Relaxed structures: RuC4O4

In RuC4O4, every Ru atom was replaced by Fe or Os. Each began in the structure of RuC4O4, and the atoms and the lattice relaxed within its symmetry.

RuC4O4 (Ibam), relaxed in r2SCAN+rVV10 (VASP):
{"group": "Ibam", "cell": {"a": 6.726, "b": 13.883, "c": 5.718}, "sites": [["C", "8j", 0.1216, 0.1265, 0.5], ["C", "8j", 0.2408, 0.44, 0.5], ["O", "8j", 0.0868, 0.4039, 0.5], ["O", "8j", 0.1937, 0.2016, 0.5], ["Ru", "4c", 0, 0, 0]]}

RuC4O4 (Ibam), relaxed in rev-vdW-DF2 (VASP):
{"group": "Ibam", "cell": {"a": 6.842, "b": 14.032, "c": 5.748}, "sites": [["C", "8j", 0.1199, 0.1254, 0], ["C", "8j", 0.2444, 0.4406, 0], ["O", "8j", 0.092, 0.4047, 0], ["O", "8j", 0.1914, 0.2002, 0], ["Ru", "4c", 0, 0, 0]]}

FeC4O4 (Ibam), relaxed in r2SCAN+rVV10 (VASP):
{"group": "Ibam", "cell": {"a": 6.616, "b": 13.606, "c": 5.425}, "sites": [["C", "8j", 0.1141, 0.1198, 0], ["C", "8j", 0.2445, 0.0567, 0.5], ["Fe", "4c", 0, 0, 0], ["O", "8j", 0.0993, 0.4059, 0], ["O", "8j", 0.1867, 0.1967, 0]]}

FeC4O4 (Ibam), relaxed in rev-vdW-DF2 (VASP):
{"group": "Ibam", "cell": {"a": 6.733, "b": 13.746, "c": 5.463}, "sites": [["C", "8j", 0.1122, 0.1191, 0.5], ["C", "8j", 0.2414, 0.0561, 0], ["Fe", "4c", 0, 0, 0], ["O", "8j", 0.1039, 0.407, 0.5], ["O", "8j", 0.1839, 0.1957, 0.5]]}

OsC4O4 (Ibam), relaxed in r2SCAN+rVV10 (VASP):
{"group": "Ibam", "cell": {"a": 6.713, "b": 13.882, "c": 5.779}, "sites": [["C", "8j", 0.1221, 0.1272, 0.5], ["C", "8j", 0.2388, 0.4399, 0.5], ["O", "8j", 0.0842, 0.4038, 0.5], ["O", "8j", 0.1942, 0.2025, 0.5], ["Os", "4c", 0, 0, 0]]}

OsC4O4 (Ibam), relaxed in rev-vdW-DF2 (VASP):
{"group": "Ibam", "cell": {"a": 6.83, "b": 14.047, "c": 5.804}, "sites": [["C", "8j", 0.1207, 0.1262, 0.5], ["C", "8j", 0.2422, 0.4403, 0.5], ["O", "8j", 0.0893, 0.4045, 0.5], ["O", "8j", 0.1922, 0.201, 0.5], ["Os", "4c", 0, 0, 0]]}

FeC4O4 (Ibam), held on the lattice of RuC4O4, relaxed in r2SCAN+rVV10 (VASP):
{"group": "Ibam", "cell": {"a": 6.728, "b": 13.885, "c": 5.718}, "sites": [["C", "8j", 0.1138, 0.1172, 0.5], ["C", "8j", 0.2404, 0.056, 0], ["Fe", "4c", 0, 0, 0], ["O", "8j", 0.1059, 0.4074, 0.5], ["O", "8j", 0.186, 0.1924, 0.5]]}

FeC4O4 (Ibam), held on the lattice of RuC4O4, relaxed in rev-vdW-DF2 (VASP):
{"group": "Ibam", "cell": {"a": 6.841, "b": 14.032, "c": 5.748}, "sites": [["C", "8j", 0.1119, 0.1165, 0.5], ["C", "8j", 0.2375, 0.0554, 0], ["Fe", "4c", 0, 0, 0], ["O", "8j", 0.1103, 0.4083, 0.5], ["O", "8j", 0.183, 0.1914, 0.5]]}
